Relaxed structures from a DFT study of interstitial Mo in Te (P3121)

They can include metastable forms and reference structures, such as a clean host or a free molecule. Learned potentials proposed many of the starting structures, and made any amorphous part.

A periodic cell (MoTe54, charge +3, atomic moments summing to 0.9 μB), relaxed in r2SCAN+rVV10:
55
Lattice="-13.4167 0 0 -6.7084 -11.6192 0 -6.7084 3.8731 11.8911" pbc="T T T"
Te -9.582 -8.855 0.008
Te -11.789 -4.976 0.037
Te -16.133 -4.864 0.006
Te -5.061 -1.056 0.073
Mo -16.362 -10.086 0.326
Te -9.517 -1.201 0.258
Te -12.081 0.049 1.936
Te -12.31 -7.773 2.043
Te -7.868 -7.758 2.016
Te -16.78 -7.749 1.986
Te -5.437 -3.929 1.975
Te -14.387 -3.8 2.01
Te -3.227 0.023 2.023
Te -9.994 -4.1 2.053
Te -7.856 0.116 2.141
Te -7.191 -2.933 3.917
Te -16.194 -2.771 3.939
Te -13.959 1.151 3.919
Te -9.66 -6.791 3.965
Te -14.053 -6.719 3.955
Te -11.689 -2.915 3.974
Te -4.949 1.037 4.019
Te -18.702 -6.622 4.141
Te -9.707 1.04 4.111
Te -14.126 -8.878 5.921
Te -20.647 -5.027 5.925
Te -11.846 -5.003 5.947
Te -13.973 -0.995 5.887
Te -22.895 -8.908 5.987
Te -16.25 -4.888 5.973
Te -18.422 -1.071 6.008
Te -9.537 -1.142 6.034
Te -18.622 -8.793 6.051
Te -12.324 -7.81 7.843
Te -21.075 -7.753 7.916
Te -16.683 -7.738 7.949
Te -14.489 -3.816 7.918
Te -9.993 -3.795 7.907
Te -12.209 0.073 7.91
Te -18.856 -3.865 7.96
Te -16.634 -0.012 7.976
Te -7.718 0.034 7.977
Te -23.24 -6.56 9.621
Te -20.738 -2.745 9.782
Te -11.734 -2.59 9.802
Te -18.429 -6.755 9.912
Te -13.983 -6.673 9.862
Te -16.262 -2.83 9.89
Te -18.382 1.062 9.941
Te -13.959 1.073 9.902
Te -9.471 1.119 9.925
Te -20.665 -4.983 11.736
Te -11.909 -4.706 11.84
Te -13.947 -1.086 11.861
Te -20.647 2.864 11.853

A periodic cell (MoTe54, charge +1, net moment 1 μB), relaxed in DD-RSH-CAM:
55
Lattice="-13.4167 0 0 -6.7084 -11.6192 0 -6.7084 3.8731 11.8911" pbc="T T T"
Te -9.508 -8.853 0.046
Te -18.526 -8.813 0.047
Te -11.727 -4.877 0.028
Te -2.877 -4.93 0.005
Te -0.646 -1.063 0.043
Te -7.368 -4.944 0.055
Te -9.481 -0.985 0.063
Te -5.122 -1.045 0.102
Te -16.42 -7.723 1.827
Te -12.03 -7.801 1.894
Te -7.726 -7.747 2.036
Te -14.496 -3.938 1.991
Te -5.573 -3.86 2.036
Te -9.978 -3.816 2.015
Te -3.26 -0.071 2.048
Te -12.316 -0.002 2
Te -7.66 0.076 1.965
Te -9.632 1.107 3.825
Te -13.755 -6.683 3.912
Te -18.571 -6.662 4.033
Te -9.511 -6.72 3.963
Te -16.24 -3.034 3.98
Te -11.759 -2.785 3.953
Te -7.316 -2.778 3.971
Te -14.006 0.995 4.01
Te -4.989 0.983 3.973
Mo -16.164 -7.85 4.505
Te -13.877 -8.786 5.893
Te -22.961 -8.781 6.001
Te -16.392 -5.194 5.962
Te -11.719 -4.805 6.012
Te -7.458 -4.831 6.004
Te -18.494 -1.074 6.001
Te -14.051 -1.129 6.008
Te -9.544 -0.905 5.997
Te -18.355 -8.676 6.075
Te -19.019 -3.853 7.938
Te -21.26 -7.669 7.985
Te -12.265 -7.631 8.03
Te -14.483 -3.955 7.954
Te -9.991 -3.77 7.977
Te -12.314 -0.071 7.986
Te -16.722 0.004 7.97
Te -7.805 0.102 7.967
Te -16.691 -7.645 8.145
Te -22.985 -6.657 9.945
Te -16.22 -2.916 9.891
Te -11.844 -2.854 9.928
Te -20.661 -2.777 9.906
Te -14.033 0.996 9.936
Te -18.447 1.08 9.927
Te -9.587 1.077 9.924
Te -18.495 -6.637 10.044
Te -14.029 -6.634 9.989
Te -20.545 -4.933 11.867
